WReS2Se2 (R3m)

WReS2Se2 was built from MoReS2Se2 (R3m; itself made from MoS2 by substitution) by replacing Mo by W.

How was it computed?
Structure relaxed by PBE+D3(BJ) in the program VASP.

Computing times, on virtual CPUs of a shared server
Method | k-points | One run
PBE+D3(BJ) (VASP) | 13×13×13 | 2.1 min on 4 CPUs
One run is the wall time to compute the 6-atom cell from scratch, at fixed geometry with those k-points, plus any analysis of its bands, orbitals and charges, which differs between methods.

A machine-learned potential finds that this structure, once disturbed, distorts and gains at least 26 meV per atom. The density of states is a broadened average over interpolated bands, and can be 20% or more from the value at the Fermi level itself. The formation energy's elemental references include the S8 molecule.

Where are the atoms?
data_WReS2Se2
_symmetry_space_group_name_H-M 'R3m'
_symmetry_Int_Tables_number 160
_cell_length_a 3.19
_cell_length_b 3.19
_cell_length_c 37.703
_cell_angle_alpha 90
_cell_angle_beta 90
_cell_angle_gamma 120
loop_
_atom_site_label
_atom_site_fract_x
_atom_site_fract_y
_atom_site_fract_z
S1 0 0 0.2907
S2 0 0 0.7911
Se1 0 0 0.3781
Se2 0 0 0.8783
W1 0 0 0.4989
Re1 0 0 0.9968

What does the calculation predict?
Property | PBE+D3(BJ)
Formation energy (eV/atom) | −0.483
Volume per atom (Å³) | 18.45
Density of states at E_F (states/eV per atom) | 0.53

It has no band gap in PBE+D3(BJ), and the states at the Fermi level are mainly Re d.